Relaxed structures: Fe3Ge

Films of Fe3Ge with (10-11) faces were cut to different thicknesses. Each has the bulk's composition, and bare surfaces. The in-plane lattice was held at the bulk's, and all atoms relaxed.

The (10-11) surface of Fe3Ge (P63/mmc), 6.0 Å film, spin-polarized, relaxed in PBEsol:
16
Lattice="6.5386 0 0 -1.9559 4.6639 0 0 0 18.4942" pbc="T T F"
Fe 3.604 0.071 6.696
Fe 2.577 2.521 6.696
Ge 1.259 0.528 7.373
Fe 0.38 2.901 7.559
Ge 4.593 1.926 7.963
Fe 3.615 4.258 7.953
Fe 2.256 2.332 9.032
Fe 1.288 4.639 9.032
Fe -0.003 1.384 9.462
Fe -0.971 3.691 9.462
Fe 4.209 1.765 10.541
Ge 3.23 4.097 10.531
Fe 0.905 3.122 10.935
Ge 1.982 0.831 11.121
Fe -0.364 1.288 11.798
Fe -1.292 3.502 11.798

The (10-11) surface of Fe3Ge (P63/mmc), 6.0 Å film, spin-polarized, relaxed in r2SCAN (doubtful):
16
Lattice="6.6812 -0.0018 0 -1.9998 4.7687 0 0 0 18.4942" pbc="T T F"
Fe 3.656 0.091 6.622
Fe 2.627 2.544 6.622
Ge 1.299 0.545 7.319
Fe 0.312 2.934 7.517
Ge 4.673 1.96 7.915
Fe 3.763 4.382 7.897
Fe 2.3 2.404 8.998
Fe 1.327 4.724 8.998
Fe -0.016 1.433 9.496
Fe -0.989 3.753 9.496
Fe 4.229 1.774 10.597
Ge 3.32 4.196 10.579
Fe 1 3.223 10.978
Ge 2.012 0.844 11.175
Fe -0.345 1.298 11.872
Fe -1.316 3.613 11.872

The (10-11) surface of Fe3Ge (P63/mmc), 9.0 Å film, spin-polarized, relaxed in PBEsol:
24
Lattice="6.5386 0 0 -1.9559 4.6639 0 0 0 21.5046" pbc="T T F"
Fe 3.611 0.053 6.699
Fe 2.569 2.538 6.699
Ge 1.27 0.533 7.387
Fe 0.368 2.897 7.585
Ge 4.601 1.929 7.947
Fe 3.639 4.268 7.962
Fe 2.275 2.333 9.028
Fe 1.303 4.651 9.028
Fe -0.007 1.398 9.502
Fe -0.964 3.679 9.502
Fe 4.277 1.794 10.533
Ge 3.272 4.114 10.49
Ge 1.925 0.807 11.014
Fe 0.919 3.128 10.972
Fe -0.378 1.243 12.003
Fe -1.335 3.523 12.003
Fe 3.894 0.27 12.477
Fe 2.922 2.588 12.477
Fe 1.558 0.653 13.542
Ge 0.596 2.992 13.557
Fe 4.828 2.025 13.919
Ge 3.926 4.389 14.117
Fe 3.541 0.204 14.806
Fe 2.627 2.383 14.806

The (10-11) surface of Fe3Ge (P63/mmc), 9.0 Å film, spin-polarized, relaxed in r2SCAN (doubtful):
24
Lattice="6.6812 -0.0018 0 -1.9998 4.7687 0 0 0 21.5046" pbc="T T F"
Fe 3.659 0.077 6.62
Fe 2.619 2.556 6.62
Ge 1.285 0.539 7.249
Fe 0.291 2.926 7.521
Ge 4.678 1.962 7.87
Fe 3.772 4.385 7.867
Fe 2.315 2.402 8.976
Fe 1.336 4.736 8.976
Fe -0.013 1.433 9.462
Fe -0.987 3.755 9.462
Fe 4.408 1.849 10.549
Ge 3.347 4.207 10.49
Ge 1.962 0.823 11.014
Fe 0.9 3.181 10.956
Fe -0.386 1.277 12.043
Fe -1.359 3.599 12.043
Fe 3.973 0.294 12.529
Fe 2.994 2.628 12.529
Fe 1.537 0.645 13.637
Ge 0.631 3.068 13.634
Fe 5.017 2.104 13.984
Ge 4.024 4.491 14.255
Fe 3.649 0.185 14.885
Fe 2.689 2.474 14.885

The (10-11) surface of Fe3Ge (P63/mmc), 12.0 Å film, spin-polarized, relaxed in PBEsol:
32
Lattice="6.5386 0 0 -1.9559 4.6639 0 0 0 24.5149" pbc="T T F"
Fe 3.605 0.05 6.694
Fe 2.563 2.536 6.694
Ge 1.263 0.53 7.381
Fe 0.361 2.893 7.585
Ge 4.593 1.926 7.948
Fe 3.632 4.265 7.973
Fe 2.271 2.333 9.024
Fe 1.3 4.649 9.024
Fe -0.009 1.401 9.507
Fe -0.963 3.675 9.507
Fe 4.269 1.79 10.545
Ge 3.264 4.111 10.499
Ge 1.935 0.812 11.007
Fe 0.936 3.135 10.987
Fe -0.374 1.248 11.997
Fe -1.328 3.522 11.997
Fe 3.897 0.297 12.517
Fe 2.944 2.571 12.517
Fe 1.633 0.685 13.528
Ge 0.635 3.008 13.508
Fe 4.839 2.029 13.97
Ge 3.888 4.373 14.016
Fe 3.532 0.145 15.007
Fe 2.579 2.418 15.007
Fe 0.298 1.487 15.491
Fe -0.686 3.835 15.491
Fe 3.521 4.218 16.542
Ge 4.515 1.893 16.567
Fe 2.209 0.926 16.93
Ge 1.307 3.29 17.134
Fe 0.007 1.284 17.821
Fe -1.035 3.769 17.821

The (10-11) surface of Fe3Ge (P63/mmc), 12.0 Å film, spin-polarized, relaxed in r2SCAN (doubtful):
32
Lattice="6.6812 -0.0018 0 -1.9998 4.7687 0 0 0 24.5149" pbc="T T F"
Fe 3.661 0.081 6.576
Fe 2.624 2.554 6.576
Ge 1.29 0.541 7.2
Fe 0.282 2.922 7.46
Ge 4.675 1.96 7.842
Fe 3.782 4.39 7.838
Fe 2.309 2.406 8.927
Fe 1.335 4.73 8.927
Fe -0.003 1.443 9.427
Fe -0.973 3.755 9.427
Ge 3.344 4.206 10.448
Fe 4.416 1.852 10.533
Ge 1.973 0.827 10.957
Fe 0.91 3.186 10.952
Fe -0.375 1.28 12.017
Fe -1.35 3.604 12.017
Fe 3.974 0.301 12.498
Fe 3 2.624 12.498
Fe 1.714 0.719 13.563
Ge 0.652 3.077 13.558
Fe 4.89 2.051 13.982
Ge 3.962 4.465 14.067
Fe 3.597 0.149 15.088
Fe 2.628 2.461 15.088
Fe 0.315 1.498 15.588
Fe -0.71 3.943 15.588
Ge 4.631 1.942 16.673
Fe 3.525 4.282 16.677
Fe 2.342 0.982 17.055
Ge 1.335 3.364 17.315
Fe 0.001 1.35 17.939
Fe -1.036 3.823 17.939

The (10-11) surface of Fe3Ge (P63/mmc), 15.1 Å film, spin-polarized, relaxed in PBEsol:
40
Lattice="6.5386 0 0 -1.9559 4.6639 0 0 0 27.5252" pbc="T T F"
Fe 3.601 0.045 6.703
Fe 2.556 2.537 6.703
Ge 1.258 0.528 7.388
Fe 0.354 2.891 7.586
Ge 4.589 1.924 7.953
Fe 3.629 4.264 7.979
Fe 2.268 2.329 9.029
Fe 1.295 4.649 9.029
Fe -0.013 1.402 9.511
Fe -0.965 3.672 9.511
Fe 4.266 1.789 10.546
Ge 3.259 4.109 10.501
Ge 1.93 0.809 11.014
Fe 0.936 3.135 10.996
Fe -0.375 1.246 11.998
Fe -1.33 3.523 11.998
Fe 3.894 0.298 12.523
Fe 2.942 2.568 12.523
Fe 1.628 0.683 13.548
Ge 0.628 3.005 13.515
Fe 4.853 2.035 13.978
Ge 3.898 4.377 14.01
Fe 3.539 0.15 15.003
Fe 2.588 2.42 15.003
Fe 0.317 1.472 15.527
Fe -0.683 3.859 15.527
Ge 4.551 1.909 16.511
Fe 3.589 4.247 16.529
Fe 2.216 0.929 16.979
Ge 1.266 3.273 17.024
Fe -0.044 1.316 18.014
Fe -1.048 3.71 18.014
Fe 4.214 0.389 18.496
Fe 3.231 2.733 18.496
Fe 0.897 3.118 19.547
Ge 1.893 0.794 19.572
Fe 4.171 4.491 19.939
Ge 5.224 2.191 20.137
Fe 3.925 0.181 20.822
Fe 2.88 2.673 20.822

The (10-11) surface of Fe3Ge (P63/mmc), 15.1 Å film, spin-polarized, relaxed in r2SCAN (doubtful):
40
Lattice="6.6812 -0.0018 0 -1.9998 4.7687 0 0 0 27.5252" pbc="T T F"
Fe 3.662 0.08 6.55
Fe 2.624 2.556 6.55
Ge 1.287 0.54 7.16
Fe 0.275 2.919 7.423
Ge 4.673 1.96 7.822
Fe 3.784 4.391 7.806
Fe 2.309 2.403 8.895
Fe 1.332 4.731 8.895
Fe 0.002 1.447 9.4
Fe -0.966 3.756 9.4
Ge 3.343 4.206 10.411
Fe 4.407 1.848 10.497
Ge 1.98 0.83 10.931
Fe 0.928 3.193 10.924
Fe -0.378 1.283 11.968
Fe -1.35 3.6 11.968
Fe 3.982 0.312 12.48
Fe 3.013 2.622 12.48
Ge 0.645 3.074 13.514
Fe 1.703 0.714 13.551
Fe 4.919 2.063 13.974
Ge 3.977 4.471 14.011
Fe 3.609 0.155 15.045
Fe 2.64 2.465 15.045
Fe 0.319 1.496 15.558
Fe -0.709 3.947 15.558
Ge 4.642 1.947 16.594
Fe 3.694 4.353 16.601
Fe 2.215 0.929 17.028
Ge 1.279 3.34 17.115
Fe -0.062 1.332 18.125
Fe -1.093 3.791 18.125
Fe 4.314 0.374 18.63
Fe 3.29 2.815 18.63
Ge 1.949 0.818 19.703
Fe 0.838 3.155 19.719
Fe 4.348 4.627 20.102
Ge 5.335 2.237 20.365
Fe 3.999 0.221 20.976
Fe 2.96 2.697 20.976
